Relaxed structures: SnBiSbTe4

One point defect at a time was put into SnBiSbTe4: Sn vacancy; Te-on-Sn antisite; Bi vacancy. The perfect cell has 42 atoms. Its lattice was held, and the atoms relaxed.

A neutral Sn vacancy in SnBiSbTe4 (C2/m), 42-atom cell, relaxed in rVV10:
41
Lattice="-6.7104 -3.8739 -0.0009 -0.0003 7.7483 -0.0009 2.2315 -1.2883 -28.0937" pbc="T T T"
Te -4.483 0.008 -26.614
Te -0.009 0.005 -26.564
Te -2.248 3.879 -26.614
Bi -2.29 -1.309 -24.819
Bi -4.436 2.561 -24.826
Bi -0.011 2.638 -24.819
Te -4.51 -2.587 -22.752
Te -2.22 1.281 -22.769
Te -0.015 5.199 -22.752
Sn -4.476 0.003 -20.97
Sn -2.241 3.875 -20.97
Te -2.202 -1.279 -19.143
Te 0.007 2.546 -19.143
Te -4.516 2.607 -19.133
Sb -4.414 -2.557 -17.201
Sb -2.293 1.324 -17.193
Sb 0.007 5.101 -17.201
Te -4.469 0.003 -15.471
Te -0.004 0.002 -15.524
Te -2.237 3.869 -15.471
Te -2.227 -1.291 -12.779
Te -4.488 2.591 -12.787
Te 0.005 2.574 -12.779
Sb -4.475 -2.583 -11.106
Sb -2.239 1.293 -11.096
Sb 0 5.167 -11.106
Te -4.473 0.003 -9.052
Te -0.004 0.002 -9.06
Te -2.239 3.872 -9.052
Sn -2.24 -1.292 -7.14
Sn -4.472 2.582 -7.142
Sn -0.001 2.586 -7.14
Te -4.478 -2.588 -5.212
Te -2.235 1.29 -5.21
Te 0.002 5.172 -5.212
Bi -4.478 0.002 -3.08
Bi -0.001 0 -3.078
Bi -2.24 3.877 -3.08
Te -2.244 -1.287 -1.327
Te -4.466 2.579 -1.323
Te -0.007 2.586 -1.327

A neutral Te-on-Sn antisite in SnBiSbTe4 (C2/m), 42-atom cell, relaxed in rVV10:
42
Lattice="-6.7104 -3.8739 -0.0009 -0.0003 7.7483 -0.0009 2.2315 -1.2883 -28.0937" pbc="T T T"
Te -4.581 0.041 -26.757
Te -0.144 0.083 -26.769
Te -2.326 3.946 -26.757
Bi -2.306 -1.216 -25.034
Bi -4.504 2.601 -24.977
Bi -0.1 2.605 -25.034
Te -2.428 1.402 -23.034
Te -4.602 -2.564 -22.837
Te -0.08 5.268 -22.837
Sn -4.475 0.021 -21.002
Sn -2.256 3.865 -21.002
Te -0.016 0.009 -20.908
Te -2.151 -1.276 -19.119
Te 0.03 2.501 -19.119
Te -4.298 2.481 -18.904
Sb -2.256 1.302 -17.119
Sb -4.422 -2.666 -16.97
Sb 0.098 5.163 -16.97
Te -4.408 -0.068 -15.354
Te -2.145 3.852 -15.354
Te 0.165 -0.095 -15.326
Te -2.189 -1.301 -12.692
Te -4.414 2.548 -12.693
Te 0.032 2.546 -12.692
Sb -4.457 -2.6 -11.028
Sb -2.221 1.283 -11.015
Sb 0.023 5.16 -11.028
Te -4.45 -0.023 -9.028
Te 0.041 -0.024 -9.034
Te -2.205 3.866 -9.028
Sn -2.236 -1.292 -7.126
Sn -4.472 2.582 -7.127
Sn 0.001 2.582 -7.126
Te -4.475 -2.575 -5.222
Te -2.247 1.298 -5.215
Te -0.007 5.163 -5.222
Bi -4.495 0.018 -3.125
Bi -0.019 0.011 -3.135
Bi -2.263 3.884 -3.125
Te -2.261 -1.266 -1.388
Te -4.51 2.604 -1.385
Te -0.034 2.592 -1.388

A neutral Bi vacancy in SnBiSbTe4 (C2/m), 42-atom cell, relaxed in rVV10:
41
Lattice="-6.7104 -3.8739 -0.0009 -0.0003 7.7483 -0.0009 2.2315 -1.2883 -28.0937" pbc="T T T"
Te 0.094 -0.054 -26.71
Te -4.478 0.145 -26.681
Te -2.364 3.806 -26.681
Bi -2.245 -1.29 -25.24
Bi -0.005 2.59 -25.24
Te -4.479 -2.599 -22.847
Te -2.295 1.325 -22.843
Te 0.012 5.178 -22.847
Sn -4.487 -0.052 -21.141
Sn -0.07 0.04 -21.138
Sn -2.198 3.912 -21.141
Te -2.244 -1.277 -19.085
Te -4.482 2.588 -19.064
Te -0.016 2.582 -19.085
Sb -4.482 -2.602 -17.111
Sb -2.267 1.309 -17.128
Sb 0.013 5.182 -17.111
Te -4.482 0.014 -15.402
Te 0.002 -0.001 -15.406
Te -2.254 3.875 -15.402
Te -2.228 -1.29 -12.708
Te -4.475 2.583 -12.708
Te 0.003 2.574 -12.708
Sb -4.469 -2.588 -11.026
Sb -2.231 1.288 -11.026
Sb 0.006 5.164 -11.026
Te -4.473 0 -8.997
Te 0.006 -0.003 -9.003
Te -2.236 3.874 -8.997
Sn -2.229 -1.295 -7.066
Sn -4.469 2.58 -7.059
Sn 0.007 2.578 -7.066
Te -4.464 -2.582 -5.178
Te -2.224 1.284 -5.17
Te 0.004 5.157 -5.178
Bi -4.469 0 -3.015
Bi 0.004 -0.002 -2.987
Bi -2.234 3.87 -3.015
Te -2.242 -1.301 -1.267
Te -4.452 2.57 -1.265
Te 0.005 2.592 -1.267
